Computed properties of Y3CuAg2Mg3 (Amm2)

Y3CuAg2Mg3 was derived from YAgGe (P-62m) by replacing Ge by Mg, then replacing 33.3% of the Ag by Au in an ordered pattern, then replacing Au by Cu.

r2SCAN: meta-GGA DFT, gave the structure
PBEsol: plane-wave DFT, relaxed for itself
PET-OMAD-S: machine-learned potential, relaxed for itself

Computing times, on virtual CPUs of a shared Intel Xeon (Granite Rapids) server
Method | k-points | One run
r2SCAN | 5×5×7 | 3.5 min on 1 CPU
PBEsol | 5×5×7 | 1.9 min on 1 CPU
PET-OMAD-S | n/a | under 1 s on 1 CPU
One run is the wall time to compute the 9-atom cell from scratch, at fixed geometry with those k-points, plus any analysis of its bands, orbitals and charges, which differs between methods.

A machine-learned potential finds that this structure, once disturbed, distorts and gains at least 38 meV per atom. The density of states is a broadened average over interpolated bands, and can be 20% or more from the value at the Fermi level itself.

Formation energy (eV/atom): r2SCAN gives −0.072, PBEsol gives −0.084, PET-OMAD-S gives −0.082
Volume per atom (Å³): r2SCAN gives 22.74, PBEsol gives 21.95, PET-OMAD-S gives 21.94
Bulk modulus (GPa): PET-OMAD-S gives 54
Density of states at E_F (states/eV per atom): r2SCAN gives 0.89, PBEsol gives 0.90

It has no band gap in r2SCAN, and the states at the Fermi level are mainly Y d.

At 0 K, PET-OMAD-S finds it unstable, with imaginary vibration in a supercell of 72 atoms (down to 33i cm⁻¹).

data_Y3CuAg2Mg3
_symmetry_space_group_name_H-M 'Amm2'
_symmetry_Int_Tables_number 38
_cell_length_a 4.779
_cell_length_b 12.685
_cell_length_c 6.753
_cell_angle_alpha 90
_cell_angle_beta 90
_cell_angle_gamma 90
loop_
_atom_site_label
_atom_site_fract_x
_atom_site_fract_y
_atom_site_fract_z
Mg1 0.5 0.1598 0.4931
Mg2 0 0 0.0102
Y1 0 0 0.5378
Y2 0 0.223 0.2116
Cu1 0.5 0 0.239
Ag1 0.5 0.3797 0.4018